Relaxed structures: Co2AlSi2

Biaxial strain was applied to Co2AlSi2 in the (10-10) plane. Positive strain is tensile. The atoms and the rest of the lattice relaxed, so that the only stress is the imposed one.

Co2AlSi2 (P-3m1), relaxed in optPBE-vdW (VASP):
{"group": "P-3m1", "cell": {"a": 3.943, "c": 4.645}, "sites": [["Al", "1a", 0, 0, 0], ["Co", "2d", "1/3", "2/3", 0.1634], ["Si", "2d", "1/3", "2/3", 0.653]]}

Co2AlSi2 (P-3m1), -0.75% biaxial strain in the (10-10) plane, relaxed in r2SCAN (our DFT code):
{"group": "C2/m", "cell": {"a": 6.775, "b": 3.864, "c": 4.549, "beta": 90.01}, "sites": [["Al", "2a", 0, 0, 0], ["Co", "4i", 0.167, 0.5, 0.8389], ["Si", "4i", 0.166, 0.5, 0.3484]]}

Co2AlSi2 (P-3m1), -0.75% biaxial strain in the (10-10) plane, relaxed in PBEsol (our DFT code):
{"group": "C2/m", "cell": {"a": 6.779, "b": 3.866, "c": 4.547, "beta": 90.0}, "sites": [["Al", "2a", 0, 0, 0], ["Co", "4i", 0.1671, 0.5, 0.1608], ["Si", "4i", 0.1659, 0.5, 0.6518]]}

Co2AlSi2 (P-3m1), -0.75% biaxial strain in the (10-10) plane, relaxed in HSE06 (our DFT code):
{"group": "C2/m", "cell": {"a": 6.748, "b": 3.848, "c": 4.524, "beta": 90.03}, "sites": [["Al", "2a", 0, 0, 0], ["Co", "4i", 0.167, 0.5, 0.1603], ["Si", "4i", 0.166, 0.5, 0.6516]]}

Co2AlSi2 (P-3m1), -0.75% biaxial strain in the (10-10) plane, relaxed in HSE12s (our DFT code):
{"group": "C2/m", "cell": {"a": 6.714, "b": 3.828, "c": 4.501, "beta": 90.05}, "sites": [["Al", "2a", 0, 0, 0], ["Co", "4i", 0.167, 0.5, 0.1602], ["Si", "4i", 0.166, 0.5, 0.6515]]}

Co2AlSi2 (P-3m1), +0.75% biaxial strain in the (10-10) plane, relaxed in r2SCAN (our DFT code):
{"group": "C2/m", "cell": {"a": 6.714, "b": 3.923, "c": 4.618, "beta": 90.02}, "sites": [["Al", "2a", 0, 0, 0], ["Co", "4i", 0.1663, 0.5, 0.1625], ["Si", "4i", 0.1673, 0.5, 0.6521]]}

Co2AlSi2 (P-3m1), +0.75% biaxial strain in the (10-10) plane, relaxed in PBEsol (our DFT code):
{"group": "C2/m", "cell": {"a": 6.715, "b": 3.924, "c": 4.616, "beta": 90.01}, "sites": [["Al", "2a", 0, 0, 0], ["Co", "4i", 0.1663, 0.5, 0.1622], ["Si", "4i", 0.1674, 0.5, 0.6523]]}

Co2AlSi2 (P-3m1), +0.75% biaxial strain in the (10-10) plane, relaxed in HSE06 (our DFT code):
{"group": "C2/m", "cell": {"a": 6.684, "b": 3.906, "c": 4.592, "beta": 90.03}, "sites": [["Al", "2a", 0, 0, 0], ["Co", "4i", 0.1663, 0.5, 0.8384], ["Si", "4i", 0.1673, 0.5, 0.3479]]}

Co2AlSi2 (P-3m1), +0.75% biaxial strain in the (10-10) plane, relaxed in HSE12s (our DFT code):
{"group": "C2/m", "cell": {"a": 6.647, "b": 3.885, "c": 4.569, "beta": 90.05}, "sites": [["Al", "2a", 0, 0, 0], ["Co", "4i", 0.1663, 0.5, 0.8385], ["Si", "4i", 0.1674, 0.5, 0.3481]]}

Co2AlSi2 (P-3m1), +1.5% biaxial strain in the (10-10) plane, relaxed in r2SCAN (our DFT code):
{"group": "C2/m", "cell": {"a": 6.686, "b": 3.952, "c": 4.652, "beta": 90.06}, "sites": [["Al", "2a", 0, 0, 0], ["Co", "4i", 0.166, 0.5, 0.1632], ["Si", "4i", 0.1679, 0.5, 0.6524]]}

Co2AlSi2 (P-3m1), +1.5% biaxial strain in the (10-10) plane, relaxed in PBEsol (our DFT code):
{"group": "C2/m", "cell": {"a": 6.685, "b": 3.953, "c": 4.65, "beta": 90.05}, "sites": [["Al", "2a", 0, 0, 0], ["Co", "4i", 0.1659, 0.5, 0.163], ["Si", "4i", 0.168, 0.5, 0.6526]]}

Co2AlSi2 (P-3m1), +1.5% biaxial strain in the (10-10) plane, relaxed in optPBE-vdW (VASP):
{"group": "C2/m", "cell": {"a": 6.766, "b": 4.002, "c": 4.715, "beta": 90.07}, "sites": [["Al", "2a", 0, 0, 0], ["Co", "4i", 0.1659, 0.5, 0.165], ["Si", "4i", 0.1681, 0.5, 0.6535]]}

Co2AlSi2 (P-3m1), +1.5% biaxial strain in the (10-10) plane, relaxed in HSE06 (our DFT code):
{"group": "C2/m", "cell": {"a": 6.653, "b": 3.935, "c": 4.626, "beta": 90.04}, "sites": [["Al", "2a", 0, 0, 0], ["Co", "4i", 0.166, 0.5, 0.8377], ["Si", "4i", 0.1679, 0.5, 0.3478]]}

Co2AlSi2 (P-3m1), +1.5% biaxial strain in the (10-10) plane, relaxed in HSE12s (our DFT code):
{"group": "C2/m", "cell": {"a": 6.616, "b": 3.914, "c": 4.603, "beta": 90.09}, "sites": [["Al", "2a", 0, 0, 0], ["Co", "4i", 0.1659, 0.5, 0.8378], ["Si", "4i", 0.168, 0.5, 0.348]]}

Co2AlSi2 (P-3m1), +1.5% biaxial strain in the (10-10) plane, other dimensions held, relaxed in r2SCAN (our DFT code):
{"group": "C2/m", "cell": {"a": 6.744, "b": 3.952, "c": 4.652, "beta": 90.0}, "sites": [["Al", "2a", 0, 0, 0], ["Co", "4i", 0.1662, 0.5, 0.8371], ["Si", "4i", 0.1674, 0.5, 0.3474]]}

Co2AlSi2 (P-3m1), +1.5% biaxial strain in the (10-10) plane, other dimensions held, relaxed in PBEsol (our DFT code):
{"group": "C2/m", "cell": {"a": 6.746, "b": 3.953, "c": 4.65, "beta": 90.0}, "sites": [["Al", "2a", 0, 0, 0], ["Co", "4i", 0.1662, 0.5, 0.8374], ["Si", "4i", 0.1675, 0.5, 0.3472]]}

Co2AlSi2 (P-3m1), +1.5% biaxial strain in the (10-10) plane, other dimensions held, relaxed in HSE06 (our DFT code):
{"group": "C2/m", "cell": {"a": 6.715, "b": 3.935, "c": 4.626, "beta": 90.0}, "sites": [["Al", "2a", 0, 0, 0], ["Co", "4i", 0.1663, 0.5, 0.838], ["Si", "4i", 0.1673, 0.5, 0.3475]]}

Co2AlSi2 (P-3m1), +1.5% biaxial strain in the (10-10) plane, other dimensions held, relaxed in HSE12s (our DFT code):
{"group": "C2/m", "cell": {"a": 6.68, "b": 3.914, "c": 4.603, "beta": 90.0}, "sites": [["Al", "2a", 0, 0, 0], ["Co", "4i", 0.1663, 0.5, 0.8381], ["Si", "4i", 0.1673, 0.5, 0.3476]]}
